Relaxed structures: Hf2CSn

In Hf2CSn, one Sn atom in 8 was replaced by Al or In. All runs used one cell of 32 atoms, in which the atoms and the lattice relaxed.

Al substituting for Sn in Hf2CSn (P63/mmc), 1 in 8, relaxed in r2SCAN (VASP):
{"group": "P-6m2", "cell": {"a": 6.636, "c": 14.393}, "sites": [["Al", "1b", 0, 0, 0.5], ["C", "2h", "1/3", "2/3", 0.251], ["C", "6n", 0.3338, 0.1669, 0.2499], ["Hf", "2g", 0, 0, 0.165], ["Hf", "2i", "2/3", "1/3", 0.335], ["Hf", "6n", 0.0006, 0.5003, 0.1656], ["Hf", "6n", 0.165, 0.33, 0.3356], ["Sn", "1e", "2/3", "1/3", 0], ["Sn", "3j", 0.1666, 0.3332, 0], ["Sn", "3k", 0.5001, 0.0002, 0.5]]}

Al substituting for Sn in Hf2CSn (P63/mmc), 1 in 8, relaxed in PBEsol (VASP):
{"group": "P-6m2", "cell": {"a": 6.582, "c": 14.354}, "sites": [["Al", "1b", 0, 0, 0.5], ["C", "2h", "1/3", "2/3", 0.251], ["C", "6n", 0.3337, 0.1668, 0.2501], ["Hf", "2g", 0, 0, 0.1649], ["Hf", "2i", "2/3", "1/3", 0.3352], ["Hf", "6n", 0.0005, 0.5002, 0.1654], ["Hf", "6n", 0.1652, 0.3304, 0.3356], ["Sn", "1e", "2/3", "1/3", 0], ["Sn", "3j", 0.1665, 0.333, 0], ["Sn", "3k", 0.0001, 0.5, 0.5]]}
